Relaxed structures: HfTaS2Se2

Sheets with different numbers of (100) layers were taken from layered HfTaS2Se2, stacked as in the bulk. Indices refer to the conventional cell of the ordered crystal (Pm). On the hexagonal axes of the simpler crystal in which Hf and Ta aren't told apart, (100) is of the type {0001}. Each sheet stands free in vacuum, and its atoms and in-plane lattice relaxed.

A sheet of HfTaS2Se2 (Pm), 1 layer, relaxed in PBE+D3(BJ) (GPAW):
6
Lattice="6.1193 0 0 0 3.5166 0 0 0 16.1531" pbc="T T F"
Se 2.005 0 6.498
Se 5.119 1.758 6.502
Ta 0.001 0 8.157
Hf 3.059 1.758 8.203
S 0.97 1.758 9.629
S 4.143 0 9.654

A sheet of HfTaS2Se2 (Pm), 2 layers, relaxed in PBE+D3(BJ) (GPAW):
12
Lattice="6.1076 0 0 0 3.5089 0 0 0 22.0836" pbc="T T F"
Se 1.997 0 6.483
Se 5.107 1.754 6.49
Ta 6.106 0 8.149
Hf 3.05 1.754 8.188
S 4.131 0 9.644
S 0.965 1.754 9.619
Se 2.021 0 12.441
Se 5.13 1.754 12.445
Ta 0.02 0 14.095
Hf 3.071 1.754 14.143
S 4.154 0 15.6
S 0.985 1.754 15.571
